Relaxed structures: Ba2GaAl

In Ba2GaAl, every Ga atom was replaced by Si, Zn or Ge. Each began in the structure of Ba2GaAl, and the atoms and the lattice relaxed within its symmetry.

Ba2GaAl (R3m), relaxed in vdW-DF3-opt2 (Quantum ESPRESSO):
{"group": "R3m", "cell": {"a": 4.444, "c": 26.947}, "sites": [["Al", "3a", 0, 0, 0.2449], ["Ba", "3a", 0, 0, 0.0018], ["Ba", "3a", 0, 0, 0.8216], ["Ga", "3a", 0, 0, 0.5787]]}

Ba2GaAl (R3m), relaxed in TM (VASP):
{"group": "R3m", "cell": {"a": 4.442, "c": 27.203}, "sites": [["Al", "3a", 0, 0, 0.2452], ["Ba", "3a", 0, 0, 0.8237], ["Ba", "3a", 0, 0, 0], ["Ga", "3a", 0, 0, 0.5781]]}

Ba2SiAl (R3m), relaxed in r2SCAN (our DFT code):
{"group": "R3m", "cell": {"a": 4.33, "c": 28.142}, "sites": [["Al", "3a", 0, 0, 0.2387], ["Ba", "3a", 0, 0, 0.8234], ["Ba", "3a", 0, 0, 0.9994], ["Si", "3a", 0, 0, 0.5855]]}

Ba2SiAl (R3m), relaxed in HSE06 (our DFT code) (doubtful: the cell's symmetry or starting geometry may have kept it from a lower structure):
{"group": "R3m", "cell": {"a": 4.321, "c": 27.951}, "sites": [["Al", "3a", 0, 0, 0.2445], ["Ba", "3a", 0, 0, 0.8236], ["Ba", "3a", 0, 0, 0.9999], ["Si", "3a", 0, 0, 0.5791]]}

Ba2SiAl (R3m), relaxed in HISS (our DFT code) (doubtful: the cell's symmetry or starting geometry may have kept it from a lower structure):
{"group": "R3m", "cell": {"a": 4.311, "c": 27.997}, "sites": [["Al", "3a", 0, 0, 0.2444], ["Ba", "3a", 0, 0, 0], ["Ba", "3a", 0, 0, 0.8234], ["Si", "3a", 0, 0, 0.5792]]}

Ba2ZnAl (R3m), relaxed in HISS (our DFT code):
{"group": "R3m", "cell": {"a": 4.646, "c": 27.437}, "sites": [["Al", "3a", 0, 0, 0.245], ["Ba", "3a", 0, 0, 0.8278], ["Ba", "3a", 0, 0, 0.9958], ["Zn", "3a", 0, 0, 0.5784]]}

Ba2GeAl (R3m), relaxed in vdW-DF3-opt2 (Quantum ESPRESSO):
{"group": "R3m", "cell": {"a": 4.346, "c": 27.341}, "sites": [["Al", "3a", 0, 0, 0.2351], ["Ba", "3a", 0, 0, 0.0024], ["Ba", "3a", 0, 0, 0.8199], ["Ge", "3a", 0, 0, 0.5897]]}

Ba2GeAl (R3m), relaxed in r2SCAN (our DFT code):
{"group": "R3m", "cell": {"a": 4.388, "c": 28.231}, "sites": [["Al", "3a", 0, 0, 0.7652], ["Ba", "3a", 0, 0, 0.0008], ["Ba", "3a", 0, 0, 0.1771], ["Ge", "3a", 0, 0, 0.41]]}

Ba2GeAl (R3m), relaxed in TM (VASP):
{"group": "R3m", "cell": {"a": 4.333, "c": 27.434}, "sites": [["Al", "3a", 0, 0, 0.2365], ["Ba", "3a", 0, 0, 0.0007], ["Ba", "3a", 0, 0, 0.8215], ["Ge", "3a", 0, 0, 0.5883]]}

Ba2GeAl (R3m), relaxed in HSE06 (our DFT code):
{"group": "R3m", "cell": {"a": 4.395, "c": 28.186}, "sites": [["Al", "3a", 0, 0, 0.7658], ["Ba", "3a", 0, 0, 0.0011], ["Ba", "3a", 0, 0, 0.1767], ["Ge", "3a", 0, 0, 0.4094]]}

Ba2GeAl (R3m), relaxed in HISS (our DFT code):
{"group": "R3m", "cell": {"a": 4.382, "c": 28.258}, "sites": [["Al", "3a", 0, 0, 0.7656], ["Ba", "3a", 0, 0, 0.0011], ["Ba", "3a", 0, 0, 0.1766], ["Ge", "3a", 0, 0, 0.4096]]}

Ba2SiAl (R3m), held on the lattice of Ba2GaAl, relaxed in PBEsol (our DFT code):
{"group": "R3m", "cell": {"a": 4.436, "c": 27.05}, "sites": [["Al", "3a", 0, 0, 0.2427], ["Ba", "3a", 0, 0, 0.8242], ["Ba", "3a", 0, 0, 0.9992], ["Si", "3a", 0, 0, 0.5809]]}

Ba2SiAl (R3m), held on the lattice of Ba2GaAl, relaxed in r2SCAN (our DFT code):
{"group": "R3m", "cell": {"a": 4.498, "c": 27.819}, "sites": [["Al", "3a", 0, 0, 0.2366], ["Ba", "3a", 0, 0, 0.8243], ["Ba", "3a", 0, 0, 0.9985], ["Si", "3a", 0, 0, 0.5876]]}

Ba2SiAl (R3m), held on the lattice of Ba2GaAl, relaxed in HSE06 (our DFT code):
{"group": "R3m", "cell": {"a": 4.516, "c": 27.788}, "sites": [["Al", "3a", 0, 0, 0.7647], ["Ba", "3a", 0, 0, 0.0022], ["Ba", "3a", 0, 0, 0.1751], ["Si", "3a", 0, 0, 0.411]]}

Ba2SiAl (R3m), held on the lattice of Ba2GaAl, relaxed in HISS (our DFT code):
{"group": "R3m", "cell": {"a": 4.506, "c": 27.835}, "sites": [["Al", "3a", 0, 0, 0.7648], ["Ba", "3a", 0, 0, 0.0021], ["Ba", "3a", 0, 0, 0.1751], ["Si", "3a", 0, 0, 0.4109]]}
